Relaxed structures: Zr2S3Se

One point defect at a time was put into Zr2S3Se: S vacancy (site 2 of 3); Zr interstitial. The perfect cell has 24 atoms. Its lattice was held, and the atoms relaxed.

A neutral S vacancy (site 2 of 3) in Zr2S3Se (P3m1), 24-atom cell, relaxed in PBE+D3(BJ) (VASP):
{"group": "P3m1", "cell": {"a": 7.143, "c": 12.091}, "sites": [["S", "1c", "2/3", "1/3", 0.6127], ["S", "1c", "2/3", "1/3", 0.8699], ["S", "3d", 0.1626, 0.3252, 0.6166], ["S", "3d", 0.1696, 0.3392, 0.8748], ["S", "3d", 0.5051, 0.0101, 0.387], ["Se", "1a", 0, 0, 0.1644], ["Se", "3d", 0.0023, 0.5011, 0.1085], ["Zr", "1a", 0, 0, 0.7589], ["Zr", "1c", "2/3", "1/3", 0.2531], ["Zr", "3d", 0.187, 0.3741, 0.2587], ["Zr", "3d", 0.5, 0, 0.74]]}

A neutral Zr interstitial in Zr2S3Se (P3m1), 24-atom cell, relaxed in PBE+D3(BJ) (VASP):
{"group": "P3m1", "cell": {"a": 7.143, "c": 12.091}, "sites": [["S", "1a", 0, 0, 0.6087], ["S", "1a", 0, 0, 0.871], ["S", "1b", "1/3", "2/3", 0.3931], ["S", "3d", 0.0046, 0.5023, 0.8728], ["S", "3d", 0.3362, 0.1681, 0.3904], ["S", "3d", 0.5011, 0.0023, 0.614], ["Se", "1b", "1/3", "2/3", 0.1203], ["Se", "3d", 0.3236, 0.1618, 0.1204], ["Zr", "1a", 0, 0, 0.2733], ["Zr", "1b", "1/3", "2/3", 0.7352], ["Zr", "1c", "2/3", "1/3", 0.9853], ["Zr", "3d", 0.0051, 0.5025, 0.2681], ["Zr", "3d", 0.3258, 0.1629, 0.7372]]}
